Tetragonal Ti4CuGa5 from first principles

The starting structure is a calculated one, made by putting other elements into a structure from the Materials Project or the Crystallography Open Database and relaxing it with the learned potential PET-OMat.

We optimised the atoms and lattice with plane-wave r2SCAN in our DFT code, keeping the symmetry. We then ran the hybrid HSE06 (our DFT code) on the result. For comparison we relaxed it with PBEsol (our DFT code) and the machine-learned potential PET-OMAD-S.

Computing times, on virtual CPUs of a shared AMD EPYC server
Method | k-points | One run
r2SCAN (our DFT code) | 5×5×8 | 54 s on 1 CPU
r2SCAN (VASP) | 5×5×8 | not given
PBEsol (our DFT code) | 5×5×8 | 27 s on 1 CPU
r2SCAN+D3(BJ)-ATM (our DFT code) | 5×5×8 | 37 s on 1 CPU
HSE06 (our DFT code) | 5×5×8 | 60 s on 6 CPUs
HSEsol (our DFT code) | 5×5×8 | 55 s on 6 CPUs
PET-OMAD-S | n/a | under 1 s on 1 CPU
One run is the wall time to compute the 10-atom cell from scratch, at fixed geometry with those k-points, plus any analysis of its bands, orbitals and charges, which differs between methods.

HSE06 tends to make a metal's bands too wide and its moments too large, so a GGA is often nearer to measurement. The density of states is a broadened average over interpolated bands, and can be 20% or more from the value at the Fermi level itself.

data_Ti4CuGa5
_symmetry_space_group_name_H-M 'P4/m'
_symmetry_Int_Tables_number 83
_cell_length_a 6.215
_cell_length_b 6.215
_cell_length_c 3.902
_cell_angle_alpha 90
_cell_angle_beta 90
_cell_angle_gamma 90
loop_
_atom_site_label
_atom_site_fract_x
_atom_site_fract_y
_atom_site_fract_z
Ti1 0.1967 0.3844 0
Cu1 0 0 0
Ga1 0.5 0.5 0.5
Ga2 0.2988 0.0976 0.5

Property | r2SCAN | HSE06 | PBEsol | PET-OMAD-S
Formation energy (eV/atom) | −0.459 | n/a | −0.462 | −0.454
Volume per atom (Å³) | 15.07 | n/a | 14.78 | 14.79
Bulk modulus (GPa) | n/a | n/a | 128 | 114
Density of states at E_F (states/eV per atom) | 0.57 | 0.44 | 0.63 | n/a
Shear modulus (GPa) | n/a | n/a | 70 | 57
Debye temperature from elasticity (K) | n/a | n/a | 434 | 393
Highest phonon at Γ (cm⁻¹) | n/a | n/a | 279 | 268

It has no band gap in r2SCAN, and the states at the Fermi level are mainly Ti d. It has none in HSE06 or HSEsol either.

At 0 K, PBEsol finds no imaginary vibration at the zone centre.